Computed properties of Pd3Ni4 (R-3m)

The starting structure is that of Ni (Fm-3m), with 3/7 of the Ni replaced by Pd in one ordered arrangement.

PBEsol: plane-wave DFT (VASP), gave the structure

Computing times, on virtual CPUs of a shared server
Method | k-points | One run
PBEsol (VASP) | 17×17×17 | 5.4 min on 16 CPUs
One run is the wall time to compute the 7-atom cell from scratch, at fixed geometry with those k-points, plus any analysis of its bands, orbitals and charges, which differs between methods.

The density of states is a broadened average over interpolated bands, and can be 20% or more from the value at the Fermi level itself. The spins were started parallel.

The crystal is trigonal (R-3m). Its primitive cell in JSON:
{"lattice_angstrom": [[-2.625, 0.0, 0.0], [1.3125, -2.2733, 0.0], [1.3125, 0.7578, 14.54]], "species": ["Ni", "Ni", "Ni", "Ni", "Pd", "Pd", "Pd"], "fractional": [[0.5695, 0.7847, 0.3542], [0.1503, 0.0752, 0.2255], [0.8497, 0.9248, 0.7745], [0.4305, 0.2153, 0.6458], [0.7205, 0.3603, 0.0808], [0.2795, 0.6397, 0.9192], [0.0, 0.5, 0.5]]}

Property | PBEsol
Formation energy (eV/atom) | 0.073
Spin moment per atom (μB) | 0.51
Volume per atom (Å³) | 12.39
Density of states within 0.4 eV of E_F (states/eV per atom) | 1.48

It has no band gap in PBEsol, and the states at the Fermi level are mainly Ni d and Pd d.

In PBEsol it is unstable against its elements.